Relaxed structures: Mg2TiGeO6

One point defect at a time was put into Mg2TiGeO6: Mg vacancy (site 2 of 2); Mg-on-Ge antisite; Ti-on-Ge antisite. The perfect cell has 40 atoms. Its lattice was held, and the atoms relaxed.

A neutral Mg vacancy (site 2 of 2) in Mg2TiGeO6 (R3), 40-atom cell, spin-polarized, relaxed in PBEsol (VASP):
{"group": "R3", "cell": {"a": 10.033, "c": 13.763}, "sites": [["Ge", "3a", 0, 0, 0.8424], ["Ge", "9b", 0.0039, 0.501, 0.8497], ["Mg", "3a", 0, 0, 0.3537], ["Mg", "9b", 0.0021, 0.5018, 0.6405], ["Mg", "9b", 0.0119, 0.5035, 0.3546], ["O", "9b", 0.0034, 0.3161, 0.5812], ["O", "9b", 0.0081, 0.8008, 0.5802], ["O", "9b", 0.0117, 0.8551, 0.2449], ["O", "9b", 0.0196, 0.1812, 0.0883], ["O", "9b", 0.0201, 0.6801, 0.0866], ["O", "9b", 0.1573, 0.0078, 0.7625], ["O", "9b", 0.1634, 0.4809, 0.0911], ["O", "9b", 0.1727, 0.15, 0.9151], ["Ti", "3a", 0, 0, 0.1431], ["Ti", "9b", 0.0015, 0.5009, 0.1451]]}

A neutral Mg-on-Ge antisite in Mg2TiGeO6 (R3), 40-atom cell, spin-polarized, relaxed in PBEsol (VASP):
{"group": "R3", "cell": {"a": 10.033, "c": 13.763}, "sites": [["Ge", "9b", 0.1665, 0.8326, 0.1832], ["Mg", "3a", 0, 0, 0.3575], ["Mg", "3a", 0, 0, 0.6467], ["Mg", "3a", 0, 0, 0.8509], ["Mg", "9b", 0.1664, 0.3337, 0.6891], ["Mg", "9b", 0.1666, 0.8306, 0.9759], ["O", "9b", 0.0041, 0.8219, 0.5794], ["O", "9b", 0.0053, 0.3219, 0.578], ["O", "9b", 0.0162, 0.8558, 0.2468], ["O", "9b", 0.0202, 0.6789, 0.0905], ["O", "9b", 0.0226, 0.1792, 0.0876], ["O", "9b", 0.161, 0.0106, 0.7492], ["O", "9b", 0.1617, 0.4788, 0.0903], ["O", "9b", 0.1684, 0.6933, 0.5828], ["Ti", "3a", 0, 0, 0.1468], ["Ti", "9b", 0.1676, 0.3413, 0.4797]]}

A neutral Ti-on-Ge antisite in Mg2TiGeO6 (R3), 40-atom cell, relaxed in PBEsol (VASP):
{"group": "R3", "cell": {"a": 10.033, "c": 13.763}, "sites": [["Ge", "9b", 0.1668, 0.8328, 0.1849], ["Mg", "3a", 0, 0, 0.3554], ["Mg", "3a", 0, 0, 0.6405], ["Mg", "9b", 0.0021, 0.5009, 0.3548], ["Mg", "9b", 0.1676, 0.8321, 0.9761], ["O", "9b", 0.0057, 0.8201, 0.5798], ["O", "9b", 0.0074, 0.321, 0.579], ["O", "9b", 0.0151, 0.8549, 0.2468], ["O", "9b", 0.02, 0.6799, 0.0899], ["O", "9b", 0.0212, 0.1799, 0.0885], ["O", "9b", 0.1576, 0.0121, 0.7526], ["O", "9b", 0.1598, 0.4788, 0.0889], ["O", "9b", 0.1766, 0.1539, 0.9144], ["Ti", "3a", 0, 0, 0.1462], ["Ti", "3a", 0, 0, 0.854], ["Ti", "9b", 0.1659, 0.3337, 0.4791]]}
